Relaxed structures: AlIn3P2AsSb

The amount of Zn in AlIn3P2AsSb was varied, by putting it in place of one In atom (next to 1 As, 1 P and 2 Sb) in cells of 32 and 16 atoms. In each cell the atoms and the lattice relaxed.

AlIn3P2AsSb (Pm), relaxed in WC (SIESTA):
{"group": "Pm", "cell": {"a": 7.349, "b": 4.239, "c": 7.409, "beta": 109.28}, "sites": [["Al", "1a", 0.0091, 0, 0.0235], ["As", "1b", 0.3757, 0.5, 0.6267], ["In", "1a", 0.4871, 0, 0.4869], ["In", "1b", 0.003, 0.5, 0.4791], ["In", "1b", 0.5, 0.5, 0.006], ["P", "1a", 0.3594, 0, 0.1203], ["P", "1b", 0.884, 0.5, 0.1129], ["Sb", "1a", 0.8818, 0, 0.6445]]}

Zn substituting for In (next to 1 As, 1 P and 2 Sb) in AlIn3P2AsSb (Pm), 8.33% Zn, relaxed in r2SCAN (VASP):
32
Lattice="4.8497 0 7.0013 -7.2666 8.3729 0.005 -7.2666 -8.3729 0.005" pbc="T T T"
In -10.888 2.093 0.034
Al -7.241 -4.187 0.131
In -10.917 -2.09 0.06
In -3.651 -2.096 0.055
Al 0.026 0.001 0.126
In -3.654 2.093 0.053
Al -7.272 0.028 0.19
Al -7.272 4.158 0.19
P -8.376 -6.28 0.796
P -8.374 -2.097 0.798
P -8.374 6.284 0.798
P -4.943 -4.193 0.866
P -12.21 0.006 0.871
P -4.957 0 0.868
P -8.388 2.093 0.883
P -4.957 4.186 0.868
Zn -8.372 2.093 3.227
In -1.155 -2.126 3.35
In -1.131 2.093 3.336
In -4.849 -4.188 3.421
In -8.422 -2.06 3.355
In -12.116 0.001 3.426
In -4.967 0.048 3.426
In -4.967 4.139 3.426
As -6.046 -2.107 4.411
As 1.22 -2.08 4.406
As -6.231 2.093 4.385
As 1.224 2.093 4.406
Sb -2.312 -4.35 4.474
Sb -2.443 -0.004 4.529
Sb -9.579 0.164 4.479
Sb -2.443 4.191 4.529

Zn substituting for In (next to 1 As, 1 P and 2 Sb) in AlIn3P2AsSb (Pm), 8.33% Zn, relaxed in PBEsol (VASP):
32
Lattice="4.8315 0 6.9775 -7.2362 8.3422 0.0028 -7.2362 -8.3422 0.0028" pbc="T T T"
In -10.849 2.086 0.027
Al -7.212 -4.171 0.135
In -10.872 -2.081 0.056
In -3.636 -2.09 0.053
Al 0.024 -0.001 0.132
In -3.64 2.086 0.052
Al -7.242 0.026 0.191
Al -7.242 4.145 0.191
P -8.348 -6.257 0.787
P -8.347 -2.089 0.791
P -8.347 6.26 0.791
P -4.916 -4.178 0.868
P -12.152 0.007 0.871
P -4.929 0 0.865
P -8.364 2.086 0.866
P -4.929 4.171 0.865
Zn -8.341 2.086 3.19
In -1.155 -2.122 3.335
In -8.392 -2.049 3.338
In -1.123 2.086 3.318
In -4.817 -4.169 3.412
In -12.053 -0.002 3.415
In -4.942 0.053 3.413
In -4.942 4.118 3.413
As -6.022 -2.097 4.393
As 1.214 -2.075 4.39
As -6.222 2.086 4.364
As 1.225 2.086 4.391
Sb -2.29 -4.349 4.461
Sb -2.429 -0.004 4.513
Sb -9.526 0.178 4.464
Sb -2.429 4.175 4.513

Zn substituting for In (next to 1 As, 1 P and 2 Sb) in AlIn3P2AsSb (Pm), 8.33% Zn, relaxed in WC (SIESTA):
32
Lattice="4.8528 0 7.0027 -7.2669 8.3809 0.002 -7.2669 -8.3809 0.002" pbc="T T T"
In -10.897 2.095 0.026
Al -7.247 -4.189 0.13
In -10.918 -2.089 0.056
In -3.652 -2.102 0.054
Al 0.02 -0.001 0.128
In -3.654 2.095 0.052
Al -7.274 0.026 0.193
Al -7.274 4.165 0.193
P -8.38 -6.286 0.786
P -8.38 -2.099 0.79
P -8.38 6.289 0.79
P -4.941 -4.198 0.868
P -12.208 0.008 0.87
P -4.951 -0.001 0.866
P -8.398 2.095 0.861
P -4.951 4.191 0.866
Zn -8.378 2.095 3.188
In -1.162 -2.129 3.349
In -1.132 2.095 3.333
In -4.834 -4.188 3.426
In -8.429 -2.062 3.351
In -12.101 -0.003 3.428
In -4.958 0.053 3.427
In -4.958 4.138 3.427
As -6.046 -2.105 4.408
As 1.221 -2.085 4.406
As -6.249 2.095 4.378
As 1.231 2.095 4.405
Sb -2.295 -4.368 4.479
Sb -2.437 -0.003 4.537
Sb -9.562 0.178 4.481
Sb -2.437 4.194 4.537

Zn substituting for In (next to 1 As, 1 P and 2 Sb) in AlIn3P2AsSb (Pm), 16.7% Zn, relaxed in r2SCAN (VASP):
16
Lattice="0 -8.2264 0 7.2596 -4.1132 -0.0361 -2.4442 4.1132 7.0223" pbc="T T T"
In 3.635 -6.17 0.021
In 3.603 -2.057 0.041
Al 0.006 -4.109 0.153
Al 0.006 -0.005 0.153
P 6.128 -10.283 0.795
P 6.145 -6.17 0.804
P 2.302 -8.219 0.869
P 2.302 -4.121 0.869
Zn -1.053 -2.057 3.179
In 6.068 -10.283 3.341
In 2.347 -4.079 3.421
In 2.347 -0.034 3.421
As 1.176 -6.17 4.423
As 1.052 -2.057 4.391
Sb 4.895 -8.036 4.469
Sb 4.895 -4.304 4.469

Zn substituting for In (next to 1 As, 1 P and 2 Sb) in AlIn3P2AsSb (Pm), 16.7% Zn, relaxed in PBEsol (VASP):
16
Lattice="0 -8.1916 0 7.2212 -4.0958 -0.037 -2.4321 4.0958 7.004" pbc="T T T"
In 3.604 -6.144 0.021
In 3.584 -2.048 0.04
Al 0.006 -4.1 0.155
Al 0.006 0.004 0.155
P 6.084 -10.24 0.805
P 6.104 -6.144 0.773
P 2.296 -8.186 0.878
P 2.296 -4.102 0.878
Zn -1.038 -2.048 3.126
In 6.011 -10.24 3.344
In 2.345 -4.06 3.421
In 2.345 -0.036 3.421
As 1.162 -6.144 4.413
As 1.033 -2.048 4.38
Sb 4.885 -7.968 4.458
Sb 4.885 -4.32 4.458

Zn substituting for In (next to 1 As, 1 P and 2 Sb) in AlIn3P2AsSb (Pm), 16.7% Zn, relaxed in WC (SIESTA):
16
Lattice="0 -8.228 0 7.2551 -4.114 -0.0374 -2.4438 4.114 7.0245" pbc="T T T"
In 3.617 -6.171 0.023
In 3.601 -2.057 0.037
Al 0.002 -4.116 0.155
Al 0.002 0.002 0.155
P 6.116 -10.285 0.803
P 6.131 -6.171 0.768
P 2.302 -8.223 0.88
P 2.302 -4.119 0.88
Zn -1.049 -2.057 3.126
In 6.045 -10.285 3.356
In 2.362 -4.072 3.436
In 2.362 -0.042 3.436
As 1.175 -6.171 4.421
As 1.031 -2.057 4.394
Sb 4.912 -8.008 4.477
Sb 4.912 -4.334 4.477
